Relaxed structures: InGa2P2As

In InGa2P2As, every In atom was replaced by Al or Sb. Each began in the structure of InGa2P2As, and the atoms and the lattice relaxed within its symmetry.

AlGa2P2As (Imm2), relaxed in PBE (VASP):
{"group": "Imm2", "cell": {"a": 3.947, "b": 11.84, "c": 5.582}, "sites": [["Al", "2b", 0, 0.5, 0.0118], ["As", "2a", 0, 0, 0.2502], ["Ga", "4d", 0, 0.1713, 0.9941], ["P", "4d", 0, 0.3328, 0.2499]]}

SbGa2P2As (Imm2), relaxed in PBE (VASP):
{"group": "Imm2", "cell": {"a": 3.919, "b": 14.109, "c": 5.169}, "sites": [["As", "2a", 0, 0, 0.7996], ["Ga", "4d", 0, 0.1742, 0.9985], ["P", "4d", 0, 0.3167, 0.7589], ["Sb", "2b", 0, 0.5, 0.9357]]}
